MnPd5 (P4/mmm)

This crystal was built from MnNi5 (P4/mmm) by replacing Ni by Pd.

We optimised the atoms and lattice with plane-wave r2SCAN, keeping the symmetry. For comparison we relaxed it with PBEsol and the machine-learned potential MACE-MPA-0.

Computing times, on virtual CPUs of a shared Intel Xeon server
Method | k-points | One run
r2SCAN | 16×16×4 | 5.4 min on 2 CPUs
PBEsol | 16×16×4 | 1.9 min on 2 CPUs
r2SCAN (second run) | 16×16×4 | 88 s on 4 CPUs
MACE-MPA-0 | n/a | under 1 s on 1 CPU
PBEsol+DMFT (w2dynamics) | 16×16×4 | not given
One run is the wall time to compute the 6-atom cell from scratch, at fixed geometry with those k-points, plus any analysis of its bands, orbitals and charges, which differs between methods. DMFT's k-points and times are for primitive cells, which can have fewer atoms, and one run covers its bands and all the iterations of its loop.

r2SCAN tends to overstate a metal's moments. The formation energy's elemental references include antiferromagnetic fcc Mn. The density of states is a broadened average over interpolated bands, and can be 20% or more from the value at the Fermi level itself. Bulk MnPd5 was computed with parallel spins. At its relaxed geometry under PBEsol, the lower of two antiparallel starts ends about 280 meV per magnetic atom lower, so the moment, gap and stability given are not the ground state's.

Tetragonal, P4/mmm (No. 123), with a = 2.814 Å, c = 11.323 Å
Mn 1a (0, 0, 0)
Pd 1d (1/2, 1/2, 1/2), 2g (0, 0, 0.3318), 2h (1/2, 1/2, 0.1575)

Formation energy (eV/atom): r2SCAN gives −0.193, PBEsol gives −0.054, MACE-MPA-0 gives −0.118
Spin moment per atom (μB): r2SCAN gives 0.63, PBEsol gives 0.66
Volume per atom (Å³): r2SCAN gives 14.94, PBEsol gives 14.44, MACE-MPA-0 gives 15.41
Bulk modulus (GPa): PBEsol gives 185, MACE-MPA-0 gives 143
Density of states at E_F (states/eV per atom): r2SCAN gives 0.97, PBEsol gives 1.37
Shear modulus (GPa): PBEsol gives 59, MACE-MPA-0 gives 50
Debye temperature from elasticity (K): PBEsol gives 314, MACE-MPA-0 gives 292
Highest phonon at Γ (cm⁻¹): r2SCAN gives 241, PBEsol gives 256, MACE-MPA-0 gives 228

It has no band gap in r2SCAN, and the states at the Fermi level are mainly Pd d. Dynamical mean-field theory (PBEsol+DMFT in w2dynamics; U = 6 eV and J = 0.76 eV on Mn d; U = 5.1 eV and J = 0.7 eV on Pd d) describes the paramagnet at 600 K. Such results depend on U and J. The paramagnet is a metal whose carriers scatter off the localised d electrons of Mn, so no mass enhancement is given. It has unscreened d moments of up to 4.0 μB.

At 0 K, r2SCAN finds no imaginary vibration at the zone centre.